Sr3HfMoO7 (I4mm)

This crystal was derived from Sr3TiMoO7 (I4mm; itself made from Sr3Ti2O7 by substitution) by replacing Ti by Hf.

How was it computed?
Structure relaxed by PBE in the program VASP. Also run on that structure: r2SCAN (VASP). Relaxed separately: the machine-learned potential MACE-MPA-0.

Computing times, on virtual CPUs of a shared server
Method | k-points | One run
PBE (VASP) | 8×8×8 | 3.5 min on 12 CPUs
r2SCAN (VASP) | 8×8×8 | 22 min on 12 CPUs
MACE-MPA-0 | n/a | under 1 s on 1 CPU
One run is the wall time to compute the 12-atom cell from scratch, at fixed geometry with those k-points, plus any analysis of its bands, orbitals and charges, which differs between methods.

A machine-learned potential finds that this structure, once disturbed, distorts and gains at least 18 meV per atom. PBE often misses the gap of magnetic compounds like this one. The spins were started parallel, and another order may lie lower.

Where are the atoms?
The crystal is tetragonal (I4mm). Its primitive cell in fractional coordinates:
a, b, c = 4.052, 4.052, 10.877 Å; α, β, γ = 100.74°, 79.26°, 90°
O 0.403 0.097 0.1941
O 0.8014 0.1986 0.3972
O 0.0014 0.9986 0.9972
O 0.098 0.402 0.8041
O 0.598 0.902 0.8041
O 0.903 0.597 0.1941
O 0.1965 0.8035 0.6071
Hf 0.9012 0.0988 0.1977
Sr 0.312 0.688 0.3761
Sr 0.502 0.498 0.996
Sr 0.6849 0.3151 0.6302
Mo 0.0988 0.9012 0.8024

What does the calculation predict?
Property | Method and value
Formation energy (eV/atom) | PBE gives −2.852
Spin moment per atom (μB) | PBE gives 0.06, r2SCAN gives 0.14
Volume per atom (Å³) | PBE gives 14.36, MACE-MPA-0 gives 14.64
Bulk modulus (GPa) | MACE-MPA-0 gives 129

It has no band gap in PBE, and the states at the Fermi level are mainly Mo d. In Quantum ESPRESSO, PBE converged to another spin state.

What is known of its stability?
At 0 K, MACE-MPA-0 finds it unstable, with imaginary vibration in a supercell of 48 atoms (down to 461i cm⁻¹).